Relaxed structures: CuGe2P3

Films of CuGe2P3 with (010) faces were cut to different thicknesses. Each has the bulk's composition, and bare surfaces. Indices refer to the conventional cell of the ordered crystal (Cc). The in-plane lattice was held at the bulk's, and all atoms relaxed.

CuGe2P3 (Cc), relaxed in r2SCAN+D3(BJ)-ATM:
{"group": "Cc", "cell": {"a": 6.511, "b": 11.303, "c": 6.525, "beta": 109.23}, "sites": [["Cu", "4a", 0.0008, 0.0845, 0.0011], ["Ge", "4a", 0.0185, 0.4178, 0.0081], ["Ge", "4a", 0.4973, 0.2523, 0.0065], ["P", "4a", 0.3653, 0.0821, 0.1262], ["P", "4a", 0.3814, 0.253, 0.623], ["P", "4a", 0.3908, 0.4221, 0.1374]]}

The (010) surface of CuGe2P3 (Cc), 5.7 Å film, relaxed in r2SCAN:
12
Lattice="6.5511 0.0018 0 -2.1532 6.17 0 0 0 16.927" pbc="T T F"
P 2.149 0.73 6.39
P 4.369 3.849 6.386
Ge 2.346 2.94 6.924
Cu -1.989 6.012 6.994
P 5.333 0.82 8.408
Ge 3.036 0.129 8.466
Ge 5.234 3.215 8.461
P 0.981 3.904 8.519
Cu 2.363 2.928 9.933
Ge -2.006 6.024 10.003
P 2.17 0.763 10.541
P 4.348 3.816 10.537

The (010) surface of CuGe2P3 (Cc), 5.7 Å film, relaxed in PBEsol:
12
Lattice="6.539 -0.0006 0 -2.1514 6.1536 0 0 0 16.927" pbc="T T F"
P 2.141 0.726 6.382
P 4.358 3.84 6.372
Ge 2.342 2.931 6.969
Cu -1.958 5.974 7.02
P 5.314 0.822 8.362
Ge 3.013 0.141 8.469
Ge 5.207 3.218 8.458
P 0.969 3.899 8.565
Cu 2.387 2.897 9.907
Ge -2.004 6.008 9.958
P 4.335 3.803 10.545
P 2.164 0.763 10.555

The (010) surface of CuGe2P3 (Cc), 5.7 Å film, relaxed in r2SCAN+D3(BJ)-ATM:
12
Lattice="6.5249 -0.0014 0 -2.1475 6.1504 0 0 0 16.927" pbc="T T F"
P 2.146 0.726 6.386
P 4.353 3.829 6.382
Ge 2.317 2.942 6.884
Cu -1.987 5.994 6.97
P 5.32 0.809 8.404
Ge 3.025 0.125 8.466
Ge 5.214 3.2 8.461
P 0.984 3.885 8.523
Cu 2.349 2.918 9.957
Ge -2.019 6.017 10.043
P 2.165 0.754 10.545
P 4.335 3.8 10.541

The (010) surface of CuGe2P3 (Cc), 11.3 Å film, relaxed in r2SCAN:
24
Lattice="6.5511 0.0018 0 -2.1532 6.17 0 0 0 22.5829" pbc="T T F"
P 2.173 0.714 6.448
P 4.418 3.834 6.454
Ge 2.446 2.89 7.037
Cu -1.939 5.981 7.019
Ge 3.169 0.046 8.409
P 5.412 0.785 8.453
Ge 5.319 3.154 8.472
P 1.021 3.87 8.512
P 2.086 0.858 10.341
Cu 2.169 3.108 10.29
Ge 4.31 6.095 10.384
P 4.298 3.796 10.458
P 1.023 3.795 12.125
P 5.362 0.859 12.242
Ge 1.034 6.094 12.199
Cu 5.445 3.109 12.293
P 2.137 0.784 14.13
Ge 2.044 3.153 14.111
P 4.297 3.871 14.071
Ge 6.445 0.047 14.174
Ge -0.83 2.889 15.546
Cu 1.337 5.982 15.564
P 5.449 0.715 16.135
P 1.143 3.833 16.129

The (010) surface of CuGe2P3 (Cc), 11.3 Å film, relaxed in PBEsol:
24
Lattice="6.539 -0.0006 0 -2.1514 6.1536 0 0 0 22.5829" pbc="T T F"
P 2.162 0.709 6.445
P 4.416 3.827 6.457
Ge 2.449 2.876 7.078
Cu -1.923 5.956 7.051
Ge 3.155 0.05 8.413
P 5.4 0.78 8.452
Ge 5.3 3.147 8.483
P 1.012 3.863 8.54
P 2.076 0.867 10.341
Cu 2.175 3.098 10.285
Ge 4.292 6.077 10.387
P 4.292 3.772 10.483
P 1.023 3.772 12.1
P 5.346 0.867 12.242
Ge 1.023 6.077 12.196
Cu 5.445 3.098 12.298
P 4.282 3.863 14.042
P 2.13 0.78 14.131
Ge 2.03 3.147 14.099
Ge 6.425 0.049 14.17
Ge -0.82 2.877 15.505
Cu 1.347 5.956 15.532
P 5.431 0.708 16.137
P 1.147 3.827 16.125

The (010) surface of CuGe2P3 (Cc), 11.3 Å film, relaxed in r2SCAN+D3(BJ)-ATM:
24
Lattice="6.5249 -0.0014 0 -2.1475 6.1504 0 0 0 22.5829" pbc="T T F"
P 2.168 0.705 6.45
P 4.406 3.817 6.455
Ge 2.428 2.883 7.024
Cu -1.937 5.963 7.03
Ge 3.154 0.043 8.416
P 5.389 0.781 8.464
Ge 5.297 3.143 8.479
P 1.021 3.854 8.521
P 2.076 0.855 10.343
Cu 2.158 3.096 10.298
Ge 4.287 6.074 10.388
P 4.28 3.782 10.46
P 1.017 3.783 12.123
P 5.338 0.854 12.24
Ge 1.025 6.075 12.195
Cu 5.421 3.095 12.285
P 2.127 0.782 14.119
Ge 2.035 3.144 14.104
P 4.283 3.854 14.062
Ge 6.417 0.043 14.167
Ge -0.834 2.884 15.559
Cu 1.326 5.962 15.553
P 5.43 0.704 16.133
P 1.143 3.818 16.128

The (010) surface of CuGe2P3 (Cc), 17.0 Å film, relaxed in r2SCAN:
36
Lattice="6.5511 0.0018 0 -2.1532 6.17 0 0 0 28.2387" pbc="T T F"
P 4.424 3.829 6.412
P 2.188 0.704 6.451
Ge 2.46 2.885 7.02
Cu -1.928 5.97 7.012
Ge 3.193 0.036 8.409
Ge 5.325 3.157 8.438
P 5.432 0.785 8.451
P 1.034 3.859 8.506
P 2.114 0.843 10.348
Cu 2.179 3.099 10.294
P 4.316 3.787 10.425
Ge 4.335 6.08 10.376
P 1.032 3.778 12.14
P 5.396 0.853 12.248
Ge 1.073 6.079 12.205
Cu 5.446 3.099 12.255
P 2.185 0.744 14.145
Ge 2.122 3.11 14.069
P 4.384 3.83 14.093
Ge 6.474 0.026 14.169
Cu 3.247 0.013 15.984
Ge 5.426 2.995 16.033
P 1.044 3.938 15.991
P 5.384 0.694 16.099
P 2.117 0.701 17.814
Cu 6.531 0.015 17.944
Ge 2.136 2.994 17.862
P 4.313 3.928 17.89
P 5.386 0.775 19.733
Ge 3.126 0.071 19.8
Ge 5.392 3.122 19.83
P 1.08 3.869 19.787
Cu 2.424 2.886 21.226
Ge -1.892 5.969 21.219
P 2.225 0.743 21.826
P 4.387 3.79 21.787

The (010) surface of CuGe2P3 (Cc), 17.0 Å film, relaxed in PBEsol:
36
Lattice="6.539 -0.0006 0 -2.1514 6.1536 0 0 0 28.2387" pbc="T T F"
P 4.417 3.82 6.418
P 2.175 0.696 6.45
Cu -1.915 5.942 7.048
Ge 2.457 2.869 7.063
Ge 3.177 0.037 8.415
Ge 5.303 3.15 8.45
P 5.417 0.782 8.453
P 1.025 3.847 8.549
Cu 2.185 3.09 10.305
P 2.109 0.854 10.354
Ge 4.318 6.067 10.38
P 4.309 3.768 10.453
P 1.033 3.757 12.128
Ge 1.064 6.064 12.208
P 5.386 0.861 12.255
Cu 5.445 3.09 12.259
Ge 2.118 3.1 14.069
P 4.382 3.815 14.082
Ge 6.463 0.022 14.17
P 2.188 0.738 14.157
Cu 3.251 0.013 15.98
Ge 5.409 2.987 16.031
P 1.041 3.938 15.983
P 5.378 0.68 16.111
P 2.115 0.692 17.786
Cu 6.53 0.013 17.934
Ge 2.125 2.99 17.858
P 4.302 3.931 17.885
P 5.37 0.77 19.69
Ge 3.109 0.074 19.789
Ge 5.371 3.113 19.824
P 1.072 3.859 19.786
Cu 2.43 2.865 21.191
Ge -1.888 5.946 21.176
P 2.223 0.743 21.821
P 4.368 3.773 21.789

The (010) surface of CuGe2P3 (Cc), 17.0 Å film, relaxed in r2SCAN+D3(BJ)-ATM:
36
Lattice="6.5249 -0.0014 0 -2.1475 6.1504 0 0 0 28.2387" pbc="T T F"
P 4.413 3.81 6.425
P 2.183 0.694 6.462
Ge 2.443 2.876 7.017
Cu -1.925 5.95 7.034
Ge 3.179 0.033 8.425
P 5.41 0.781 8.471
Ge 5.304 3.146 8.456
P 1.035 3.842 8.527
Cu 2.169 3.087 10.315
P 2.105 0.84 10.361
P 4.299 3.773 10.438
Ge 4.313 6.06 10.389
P 1.025 3.767 12.147
Ge 1.063 6.06 12.212
P 5.373 0.849 12.255
Cu 5.421 3.085 12.262
P 2.173 0.743 14.146
Ge 2.11 3.1 14.07
P 4.362 3.818 14.093
Ge 6.446 0.024 14.168
Cu 3.232 0.011 15.976
Ge 5.399 2.984 16.026
P 1.036 3.925 15.984
P 5.361 0.691 16.092
P 2.11 0.699 17.801
Ge 2.124 2.985 17.849
Cu 6.505 0.011 17.924
P 4.294 3.914 17.878
P 5.371 0.766 19.712
Ge 3.116 0.071 19.783
Ge 5.367 3.107 19.813
P 1.074 3.857 19.768
Cu 2.411 2.874 21.205
Ge -1.893 5.952 21.221
P 2.224 0.736 21.813
P 4.372 3.768 21.776
